Relaxed structures: SnGeSi

Biaxial strain was applied to SnGeSi in the (001) plane. Positive strain is tensile. Indices refer to the conventional cell of the ordered crystal (Cm). The atoms and the rest of the lattice relaxed, so that the only stress is the imposed one.

SnGeSi (Cm), -1.6% biaxial strain in the (001) plane, relaxed in PBE (VASP):
{"group": "Cm", "cell": {"a": 13.704, "b": 4.139, "c": 6.007, "beta": 114.96}, "sites": [["Ge", "2a", 0.1655, 0, 0.947], ["Ge", "2a", 0.3222, 0.5, 0.5556], ["Si", "2a", 0.0103, 0.5, 0.2445], ["Si", "2a", 0.1645, 0.5, 0.1686], ["Sn", "2a", 0.0034, 0, 0.4973], ["Sn", "2a", 0.334, 0, 0.8369]]}

SnGeSi (Cm), -0.8% biaxial strain in the (001) plane, relaxed in PBE (VASP):
{"group": "Cm", "cell": {"a": 13.815, "b": 4.173, "c": 5.983, "beta": 115.09}, "sites": [["Ge", "2a", 0.1775, 0, 0.4439], ["Ge", "2a", 0.3343, 0.5, 0.0528], ["Si", "2a", 0.3357, 0, 0.8314], ["Si", "2a", 0.4894, 0, 0.7552], ["Sn", "2a", 0.1662, 0.5, 0.1632], ["Sn", "2a", 0.497, 0.5, 0.5035]]}

SnGeSi (Cm), +0.8% biaxial strain in the (001) plane, relaxed in PBE (VASP):
{"group": "Cm", "cell": {"a": 13.979, "b": 4.24, "c": 5.938, "beta": 114.82}, "sites": [["Ge", "2a", 0.1661, 0, 0.3845], ["Ge", "2a", 0.3231, 0.5, 0.0893], ["Si", "2a", 0.0112, 0.5, 0.7772], ["Si", "2a", 0.1639, 0.5, 0.1591], ["Sn", "2a", 0.0023, 0, 0.5097], ["Sn", "2a", 0.3334, 0, 0.8303]]}

SnGeSi (Cm), +1.6% biaxial strain in the (001) plane, relaxed in PBE (VASP):
{"group": "Cm", "cell": {"a": 14.009, "b": 4.274, "c": 5.913, "beta": 114.22}, "sites": [["Ge", "2a", 0.1663, 0, 0.3845], ["Ge", "2a", 0.3234, 0.5, 0.0894], ["Si", "2a", 0.0114, 0.5, 0.7774], ["Si", "2a", 0.1636, 0.5, 0.1587], ["Sn", "2a", 0.002, 0, 0.5099], ["Sn", "2a", 0.3332, 0, 0.8301]]}

SnGeSi (Cm), +1.6% biaxial strain in the (001) plane, other dimensions held, relaxed in PBE (VASP):
{"group": "Cm", "cell": {"a": 14.04, "b": 4.274, "c": 5.978, "beta": 114.62}, "sites": [["Ge", "2a", 0.1662, 0, 0.3846], ["Ge", "2a", 0.3233, 0.5, 0.0892], ["Si", "2a", 0.0113, 0.5, 0.7773], ["Si", "2a", 0.1637, 0.5, 0.1585], ["Sn", "2a", 0.0022, 0, 0.5101], ["Sn", "2a", 0.3333, 0, 0.8303]]}
